Relaxed structures: LuGaAl2O6

Biaxial strain was applied to LuGaAl2O6 in the (10-10) plane. Positive strain is tensile. The atoms and the rest of the lattice relaxed, so that the only stress is the imposed one.

LuGaAl2O6 (R3), -1.2% biaxial strain in the (10-10) plane, relaxed in PBE (VASP):
10
Lattice="-2.5027 4.5425 1.4865 2.5013 4.5425 1.4841 0.0014 4.533 -2.9414" pbc="T T T"
O 1.052 5.725 -1.681
O -0.793 7.863 -1.567
O -1.966 5.733 -0.07
Al 0.004 2.072 -0.002
Lu 0.014 5.008 0.021
Ga -0.006 8.707 0.006
Al 0.002 11.531 0.03
O 1.732 7.859 0.108
O -0.944 7.86 1.503
O 0.906 5.732 1.799

LuGaAl2O6 (R3), +1.2% biaxial strain in the (10-10) plane, relaxed in PBE (VASP):
10
Lattice="-2.5617 4.6455 1.4346 2.5638 4.6455 1.4382 -0.0021 4.6578 -2.912" pbc="T T T"
O 1.073 5.896 -1.67
O -0.81 8.057 -1.571
O -1.998 5.881 -0.107
Al -0.005 2.126 0.001
Lu -0.012 5.098 -0.023
Ga 0.008 8.899 -0.01
Al -0.004 11.791 -0.039
O 1.784 8.056 0.063
O -0.964 8.054 1.447
O 0.928 5.887 1.713

LuGaAl2O6 (R3), +2.4% biaxial strain in the (10-10) plane, relaxed in PBE (VASP):
10
Lattice="-2.5907 4.6949 1.4019 2.5956 4.6949 1.4105 -0.0049 4.7243 -2.9071" pbc="T T T"
O 1.076 5.99 -1.674
O -0.815 8.161 -1.587
Lu -0.021 5.148 -0.05
O -2.017 5.95 -0.139
Al -0.013 11.915 -0.092
Al -0.011 2.154 0
O 1.814 8.153 0.029
Ga 0.019 8.981 -0.028
O -0.972 8.147 1.408
O 0.94 5.971 1.659

LuGaAl2O6 (R3), +2.4% biaxial strain in the (10-10) plane, other dimensions held, relaxed in PBE (VASP):
10
Lattice="-2.5932 4.7047 1.4621 2.5932 4.7047 1.4621 0 4.7047 -2.9241" pbc="T T T"
O 1.079 5.978 -1.657
O -0.814 8.151 -1.563
O -2.008 5.968 -0.088
Al -0.009 2.145 0.005
Lu -0.013 5.148 -0.009
Ga 0.01 8.972 0.015
Al -0.008 11.914 -0.006
O 1.809 8.155 0.085
O -0.973 8.163 1.486
O 0.927 5.978 1.733
